Relaxed structures: GeSi2N4

A uniaxial stress strained GeSi2N4 along [100]. Positive strain is tensile. Indices refer to the conventional cell of the ordered crystal (Pm). On the hexagonal axes of the simpler crystal in which Si and Ge aren't told apart, [100] is of the type <11-20>. The atoms and the rest of the lattice relaxed, so that the only stress is the imposed one.

GeSi2N4 (Pm), -1.6% uniaxial strain along [100], relaxed in PBEsol (VASP):
{"group": "Pm", "cell": {"a": 7.639, "b": 2.972, "c": 7.78, "beta": 119.27}, "sites": [["Ge", "1a", 0.1786, 0, 0.415], ["Ge", "1b", 0.7623, 0.5, 0.1677], ["N", "1a", 0.3314, 0, 0.2929], ["N", "1a", 0.3423, 0, 0.6809], ["N", "1a", 0.7021, 0, 0.0172], ["N", "1a", 0.97, 0, 0.6691], ["N", "1b", 0.0283, 0.5, 0.3421], ["N", "1b", 0.2975, 0.5, 0.9705], ["N", "1b", 0.6616, 0.5, 0.337], ["N", "1b", 0.6686, 0.5, 0.6951], ["Si", "1a", 0.2313, 0, 0.8295], ["Si", "1a", 0.597, 0, 0.7644], ["Si", "1b", 0.4026, 0.5, 0.2281], ["Si", "1b", 0.8263, 0.5, 0.5905]]}

GeSi2N4 (Pm), -0.8% uniaxial strain along [100], relaxed in PBEsol (VASP):
{"group": "Pm", "cell": {"a": 7.701, "b": 2.969, "c": 7.773, "beta": 119.54}, "sites": [["Ge", "1a", 0.178, 0, 0.4121], ["Ge", "1b", 0.7616, 0.5, 0.1684], ["N", "1a", 0.3336, 0, 0.2941], ["N", "1a", 0.3413, 0, 0.6793], ["N", "1a", 0.699, 0, 0.0171], ["N", "1a", 0.9705, 0, 0.6709], ["N", "1b", 0.0279, 0.5, 0.3383], ["N", "1b", 0.2989, 0.5, 0.9705], ["N", "1b", 0.6626, 0.5, 0.3385], ["N", "1b", 0.6683, 0.5, 0.6958], ["Si", "1a", 0.2319, 0, 0.829], ["Si", "1a", 0.5951, 0, 0.7637], ["Si", "1b", 0.4047, 0.5, 0.2292], ["Si", "1b", 0.8266, 0.5, 0.5931]]}

GeSi2N4 (Pm), +0.8% uniaxial strain along [100], relaxed in PBEsol (VASP):
{"group": "Pm", "cell": {"a": 7.759, "b": 2.964, "c": 7.781, "beta": 119.53}, "sites": [["Ge", "1a", 0.7704, 0, 0.177], ["Ge", "1b", 0.5907, 0.5, 0.7607], ["N", "1a", 0.0412, 0, 0.3372], ["N", "1a", 0.2971, 0, 0.9715], ["N", "1a", 0.663, 0, 0.3395], ["N", "1a", 0.6762, 0, 0.6934], ["N", "1b", 0.3231, 0.5, 0.6643], ["N", "1b", 0.3309, 0.5, 0.3014], ["N", "1b", 0.696, 0.5, 0.0272], ["N", "1b", 0.9706, 0.5, 0.6677], ["Si", "1a", 0.405, 0, 0.2328], ["Si", "1a", 0.8292, 0, 0.5916], ["Si", "1b", 0.1774, 0.5, 0.4085], ["Si", "1b", 0.2292, 0.5, 0.8272]]}

GeSi2N4 (Pm), +1.6% uniaxial strain along [100], relaxed in PBEsol (VASP):
{"group": "Pm", "cell": {"a": 7.752, "b": 2.962, "c": 7.776, "beta": 118.95}, "sites": [["Ge", "1a", 0.7727, 0, 0.1766], ["Ge", "1b", 0.5895, 0.5, 0.7603], ["N", "1a", 0.042, 0, 0.3387], ["N", "1a", 0.2958, 0, 0.972], ["N", "1a", 0.6636, 0, 0.3388], ["N", "1a", 0.6735, 0, 0.6909], ["N", "1b", 0.3226, 0.5, 0.665], ["N", "1b", 0.3321, 0.5, 0.3025], ["N", "1b", 0.699, 0.5, 0.0267], ["N", "1b", 0.9697, 0.5, 0.6675], ["Si", "1a", 0.406, 0, 0.2332], ["Si", "1a", 0.8282, 0, 0.59], ["Si", "1b", 0.1782, 0.5, 0.4102], ["Si", "1b", 0.2271, 0.5, 0.8275]]}

GeSi2N4 (Pm), +1.6% uniaxial strain along [100], other dimensions held, relaxed in PBEsol (VASP):
{"group": "Pm", "cell": {"a": 7.799, "b": 2.965, "c": 7.819, "beta": 119.34}, "sites": [["Ge", "1a", 0.7719, 0, 0.1778], ["Ge", "1b", 0.5901, 0.5, 0.7614], ["N", "1a", 0.042, 0, 0.3378], ["N", "1a", 0.2965, 0, 0.9712], ["N", "1a", 0.6632, 0, 0.3393], ["N", "1a", 0.6748, 0, 0.6925], ["N", "1b", 0.3229, 0.5, 0.6644], ["N", "1b", 0.3315, 0.5, 0.3014], ["N", "1b", 0.6976, 0.5, 0.0276], ["N", "1b", 0.9698, 0.5, 0.6676], ["Si", "1a", 0.4055, 0, 0.2324], ["Si", "1a", 0.8279, 0, 0.591], ["Si", "1b", 0.1784, 0.5, 0.4091], ["Si", "1b", 0.2278, 0.5, 0.8264]]}
